Computed properties of C26H8Cl2F14N2O4 (P-1)

C26H8Cl2F14N2O4 was derived from C26H8Br2F14N2O4 (P-1) by replacing Br by Cl.

Structure relaxed by r2SCAN+D3(BJ) in our DFT code. Also run on that structure: G0W0@PBEsol (VASP).

Computing times, on virtual CPUs of a shared Intel Xeon server
Method | k-points | One run
r2SCAN+D3(BJ) (our DFT code) | 4×2×2 | 2.1 min on 2 CPUs
HSE06+D3(BJ) (our DFT code) | 3×2×2 | 3 min on 4 CPUs
G0W0@PBEsol (VASP) | 3×1×1 | not given
evGW0@r2SCAN (VASP) | 2×1×1 | not given
One run is the wall time to compute the 56-atom cell from scratch, at fixed geometry with those k-points, plus any analysis of its bands, orbitals and charges, which differs between methods. Semilocal runs correct the energies, forces and stresses of HSE06+D3(BJ) (our DFT code) for a coarse k-mesh, and a single run's time leaves them out.

The G0W0@PBEsol gap is rough, as its basis and k-mesh aren't fully converged. The formation energy's elemental references include diamond-cubic C.

The crystal is triclinic (P-1). Its primitive cell in extended XYZ format, in Å:
56
Lattice="5.2803 -0.0824 -0.0091 -2.8032 10.6476 0.4173 -1.8436 -0.8427 11.1384" pbc="T T T"
H -2.573 6.888 6.099
H 3.206 2.835 5.448
H 1.619 0.503 7.835
H -0.986 9.22 3.712
H 3.666 3.907 2.734
H -3.032 5.815 8.813
H -0.3 3.105 3.567
H 0.933 6.617 7.98
C 0.989 5.271 4.378
C -0.356 4.452 7.169
C 1.042 6.697 4.768
C -0.409 3.026 6.779
C 1.904 7.339 5.598
C -1.271 2.384 5.948
C 1.731 8.738 5.807
C -1.098 0.985 5.74
C -2.736 9.542 6.702
C 3.369 0.18 4.845
C -0.06 0.279 6.465
C 0.693 9.443 5.081
C 0.824 1.011 7.308
C -0.191 8.712 4.239
C 0.649 2.352 7.425
C -0.016 7.371 4.122
C 1.426 3.344 8.2
C -0.792 6.379 3.347
C -0.538 3.936 2.906
C 1.172 5.787 8.641
C 0.173 3.728 1.575
C 0.46 5.995 9.972
C -0.374 2.515 0.787
C 1.007 7.208 10.759
C -1.276 1.141 10.802
C 1.909 8.581 0.745
N -0.103 5.164 3.512
N 0.737 4.559 8.035
O 1.688 4.344 4.725
O -1.054 5.379 6.821
O 2.448 3.216 8.827
O -1.814 6.506 2.72
F 1.504 3.517 1.795
F -0.87 6.205 9.751
F 0.054 4.826 0.804
F 0.579 4.897 10.743
F -0.585 1.493 1.655
F 1.218 8.23 9.891
F 3.731 2.777 0.238
F -3.098 6.946 11.308
F -0.641 2.141 10.198
F 1.274 7.582 1.349
F 3.289 0.391 9.885
F -2.655 9.332 1.661
F 1.471 1.148 0.176
F -0.838 8.575 11.371
Cl -1.546 8.688 7.62
Cl 2.179 1.034 3.927

Property | Method and value
Band gap (eV) | r2SCAN+D3(BJ) gives 1.97, G0W0@PBEsol gives 3.52
Formation energy (eV/atom) | r2SCAN+D3(BJ) gives −0.758
Volume per atom (Å³) | r2SCAN+D3(BJ) gives 11.17
Bulk modulus (GPa) | r2SCAN+D3(BJ) gives 10

In r2SCAN+D3(BJ) the valence edge is mainly C p; the conduction edge is mainly C p. The self-consistent evGW0@r2SCAN in the program VASP gives a band gap of 3.94 eV. Local-orbital LDA in the program CP2K disagrees on the volume per atom, giving 10.33 Å³.

At 0 K, rVV10 in our DFT code finds no imaginary vibration at the zone centre, though the hybrid HSE06+D3(BJ) in our DFT code finds almost no stiffness against one strain.